Trigonal BaMgSe2 from first principles

The starting structure is that of MgO (Fm-3m), with half of the Mg replaced by Ba and O replaced by Se in one ordered arrangement.

How was it computed?
We optimised the atoms and lattice with plane-wave PBE in VASP, keeping the symmetry. We then ran G0W0@PBEsol (VASP) and LAK (VASP) on the result. For comparison we relaxed it with the machine-learned potential MACE-MPA-0.

The G0W0@PBEsol gap is rough, as its k-mesh is coarse.

What does the calculation predict?
Property | Method and value
Band gap (eV) | PBE gives 1.78, G0W0@PBEsol gives 2.85, LAK gives 2.36
Formation energy (eV/atom) | PBE gives −1.535, MACE-MPA-0 gives −1.552
Volume per atom (Å³) | PBE gives 28.40, MACE-MPA-0 gives 28.37
Mean static permittivity | PBE gives 18.2
Bulk modulus (GPa) | PBE gives 45, MACE-MPA-0 gives 48
Harmonic-mean electron mass (m_e) | PBE gives 0.430, LAK gives 0.449
Harmonic-mean hole mass (m_e) | PBE gives 0.34, LAK gives 0.43
Mean electronic permittivity | PBE gives 6.40
Shear modulus (GPa) | PBE gives 20, MACE-MPA-0 gives 19

In PBE the gap is indirect; the valence edge is mainly Se p; the conduction edge is mainly Ba d.

What is known of its stability?
At 0 K, PBE finds no imaginary vibration at the zone centre.

Where are the atoms?
The crystal is trigonal (R-3m). Its primitive cell in POSCAR format:
BaMgSe2
1.0
2.1566 -3.7354 0
2.1566 3.7354 0
0 -2.4903 7.0512
Mg Se Ba
1 2 1
Direct
0.5 0.5 0.5
0.2345 0.7655 0.2966
0.7655 0.2345 0.7034
0 0 0

Ba has 6 Se at 3.25 Å; Mg has 6 Se at 2.87 Å.

Computing times, on virtual CPUs of a shared server
Method | k-points | One run
PBE (VASP) | 8×8×8 | not given
LAK (VASP) | 8×8×8 | not given
HSE06@PBE (GPAW) | 4×4×4 | 2.7 min on 2 CPUs
G0W0@PBEsol (VASP) | 4×4×4 | not given
MACE-MPA-0 | n/a | under 1 s on 1 CPU
One run is the wall time to compute the 4-atom cell from scratch, at fixed geometry with those k-points, plus any analysis of its bands, orbitals and charges, which differs between methods.